Monoclinic Lu2Si2Se7 from first principles

This crystal was derived from Lu2Si2O7 (C2/m) by replacing O by Se.

How was it computed?
Our DFT code relaxed the cell in r2SCAN, with our DFT code's soft PAW datasets, plane waves to 500 eV, Gaussian smearing of 0.02 eV. That geometry also served for the hybrid HSE06 (VASP). A copy was also relaxed with PBEsol (our DFT code).

Computing times, on virtual CPUs of a shared Intel Xeon server
Method | k-points | One run
r2SCAN (our DFT code) | 4×4×4 | 3 min on 1 CPU
PBEsol (our DFT code) | 4×4×4 | 1.7 min on 1 CPU
r2SCAN+D3(BJ) (our DFT code) | 4×4×4 | 90 s on 1 CPU
DD-r2SCANH (VASP) | 2×2×3 | not given
HSE06 (VASP) | 3×3×3 | not given
One run is the wall time to compute the 11-atom cell from scratch, at fixed geometry with those k-points, plus any analysis of its bands, orbitals and charges, which differs between methods. One run of DD-r2SCANH (VASP) leaves out the run for its permittivity. Semilocal runs correct the energies, forces and stresses of HSE06 (VASP) for a coarse k-mesh, and a single run's time leaves them out.

A machine-learned potential finds that this structure, once disturbed, distorts and gains at least 68 meV per atom. The HSE06 k-mesh is coarse, which can put its gap about 0.05 eV off.

Where are the atoms?
Monoclinic, C2/m (No. 12), with a = 9.043 Å, b = 11.168 Å, c = 6.141 Å, β = 102.4°
Se 2c (0, 0, 1/2), 4i (0.598, 0, 0.267), 8j (0.250, 0.1724, 0.222)
Si 4i (0.229, 0, 0.408)
Lu 4g (0, 0.3039, 0)

Lu has 6 Se at 2.76 to 2.89 Å; Si has 4 Se at 2.26 to 2.27 Å.

What does the calculation predict?
Band gap (eV): r2SCAN gives 0.89, HSE06 gives 1.34, PBEsol gives 0.38
Formation energy (eV/atom): r2SCAN gives −1.013, PBEsol gives −0.831
Volume per atom (Å³): r2SCAN gives 27.54, PBEsol gives 26.73
Bulk modulus (GPa): PBEsol gives 46
Harmonic-mean electron mass (m_e): r2SCAN gives 0.311, HSE06 gives 0.303, PBEsol gives 0.280
Harmonic-mean hole mass (m_e): r2SCAN gives 0.55, HSE06 gives 0.53, PBEsol gives 0.39

In r2SCAN the gap is indirect; the valence edge is mainly Se p.

What is known of its stability?
At 0 K, r2SCAN finds it unstable, with imaginary vibration at the zone centre (down to 126i cm⁻¹).